Magnetic moments of Lu2CoGe2 (C2/m)

The starting structure is Materials Project mp-1091386.

VASP relaxed the atoms and the lattice in PBE, with PBE PAW potentials (Co, Ge_d, Lu_3), a 520 eV cutoff, Gaussian smearing of 0.1 eV and 7×7×3 k-points along the computed cell's own vectors. The spins are collinear and spin–orbit coupling is left out, so no moment has an orbital part. An atom's moment is the part within a sphere round it, so the atoms' moments needn't add up to the cell's.

Computing times, on virtual CPUs of a shared Intel Xeon server
Method | k-points | Work | Runs | Total CPU time
PBE (VASP) | 7×7×3 | 1 cell of 10 atoms, relaxed | 6 | 7.5 h
A total includes any relaxation, mostly from another method's geometry, and further runs for band edges, spin states, other properties or references, whose cells and meshes can differ.

The PBE formation energy is against the pure elements, each relaxed by the same method, and has no fitted corrections. In a test on known compounds, such values lay typically 0.05 eV per atom from measured enthalpies, and over 0.18 in one case of ten. It doesn't show whether the crystal is stable against other compounds.

The crystal is monoclinic (C2/m). Its 10-atom cell in extended XYZ format, in Å:
10
Lattice="5.0932 -2.0707 -0.0034 5.0932 2.0707 -0.0034 -4.5738 0 8.8802" pbc="T T T"
Co -0.204 0 5.821
Co 5.816 0 3.052
Ge 4.36 0 1.079
Ge 1.253 0 7.794
Ge 1.511 0 3.897
Ge 4.101 0 4.977
Lu 1.387 0 1.026
Lu 4.225 0 7.847
Lu -1.462 0 2.953
Lu 7.075 0 5.921

Spin moments in μB, in the same order of atoms:
PBE: 0.00 0.00 0.00 0.00 0.00 0.00 0.00 0.00 0.00 0.00

Net spin moment of the 10-atom cell: PBE gives 0.00 μB
Formation energy: PBE gives −0.745 eV/atom
Volume: PBE gives 18.72 Å³ per atom

In PBE the state given has no atom with a moment of 0.1 μB or more, and no gap or one of under 0.1 eV. Its spins started with sizes of 2.5 μB on Co. The crystal was first relaxed from a start with parallel spins, and two other patterns of signs were then tried at that geometry. Both ended with much the same moments as the first. An order that wasn't tried may lie lower. The relaxation kept the symmetry of the atoms and their starting spins. Any distortions of under 0.02 Å were then averaged out.